Tetragonal Ni3Co4Al from first principles

Ni3Co4Al was built from Ti3Co4Al (P4/mmm) by replacing Ti by Ni.

How was it computed?
Structure relaxed by r2SCAN in the program VASP. Also run on that structure: rev-vdW-DF2+SOC (VASP). Relaxed separately: PBEsol (VASP).

Computing times, on virtual CPUs of a shared Intel Xeon server
Method | k-points | One run
r2SCAN (VASP) | 9×9×6 | not given
PBEsol (VASP) | 9×9×6 | not given
rev-vdW-DF2+SOC (VASP) | 9×9×6 | not given
SCAN (VASP) | 9×9×6 | not given
MS0 (VASP) | 9×9×6 | not given
PBEsol+DMFT (w2dynamics) | 12×12×6 | 12 min on 16 CPUs
One run is the wall time to compute the 8-atom cell from scratch, at fixed geometry with those k-points, plus any analysis of its bands, orbitals and charges, which differs between methods. DMFT's k-points and times are for primitive cells, which can have fewer atoms, and one run covers its bands and all the iterations of its loop.

The cell's proportions changed by 48% as it relaxed. r2SCAN tends to overstate a metal's moments. The density of states is a broadened average over interpolated bands, and can be 20% or more from the value at the Fermi level itself. Bulk Ni3Co4Al was computed with parallel spins. At its relaxed geometry under PBEsol, the lower of two antiparallel starts ends about 15 meV per magnetic atom higher, and no other order was tried. That test may not hold for r2SCAN, which finds much larger moments.

Where are the atoms?
{"space_group": "P4/mmm (No. 123)", "abc_angstrom": [3.434, 3.434, 7.44], "angles": [90, 90, 90], "sites": [["Al", "1d", 0.5, 0.5, 0.5], ["Ni", "1a", 0, 0, 0], ["Ni", "1b", 0, 0, 0.5], ["Ni", "1c", 0.5, 0.5, 0], ["Co", "4i", 0, 0.5, 0.2416]]}

What does the calculation predict?
Formation energy (eV/atom): r2SCAN gives −0.138, PBEsol gives −0.124
Spin moment per atom (μB): r2SCAN gives 1.07, PBEsol gives 0.92, rev-vdW-DF2+SOC gives 0.93
Volume per atom (Å³): r2SCAN gives 10.97, PBEsol gives 10.67
Density of states at E_F (states/eV per atom): r2SCAN gives 0.79, PBEsol gives 1.21, rev-vdW-DF2+SOC gives 1.18

It has no band gap in r2SCAN, and the states at the Fermi level are mainly Co d and Ni d. MS0 in the program VASP disagrees on the density of states at E_F, giving 0.47 states/eV per atom. Dynamical mean-field theory (PBEsol+DMFT in w2dynamics; U = 7.3 eV and J = 0.88 eV on Co d; U = 8.5 eV and J = 0.93 eV on Ni d) describes the paramagnet at 600 K. Such results depend on U and J. The paramagnet is a Fermi liquid. It has a mass enhancement of 2.4 and unscreened d moments of up to 0.9 μB.

What is known of its stability?
At 0 K, the machine-learned potential MACE-MPA-0 finds no imaginary vibration in a supercell of 32 atoms.